Relaxed structures: TlI

One point defect at a time was put into TlI: I vacancy; Tl vacancy. The perfect cell has 32 atoms. Its lattice was held, and the atoms relaxed.

A neutral I vacancy in TlI (Fm-3m), 32-atom cell, relaxed in PBE (GPAW):
{"group": "Im-3m", "cell": {"a": 14.224}, "sites": [["I", "6b", 0, 0, 0.5], ["I", "24h", 0, 0.2494, 0.2494], ["Tl", "8c", 0.25, 0.25, 0.25], ["Tl", "12d", 0, 0.25, 0.5], ["Tl", "12e", 0, 0, 0.2561]]}

A neutral Tl vacancy in TlI (Fm-3m), 32-atom cell, relaxed in PBE (GPAW):
{"group": "Im-3m", "cell": {"a": 14.224}, "sites": [["I", "8c", 0.25, 0.25, 0.25], ["I", "12d", 0, 0.25, 0.5], ["I", "12e", 0, 0, 0.2538], ["Tl", "6b", 0, 0, 0.5], ["Tl", "24h", 0, 0.246, 0.246]]}
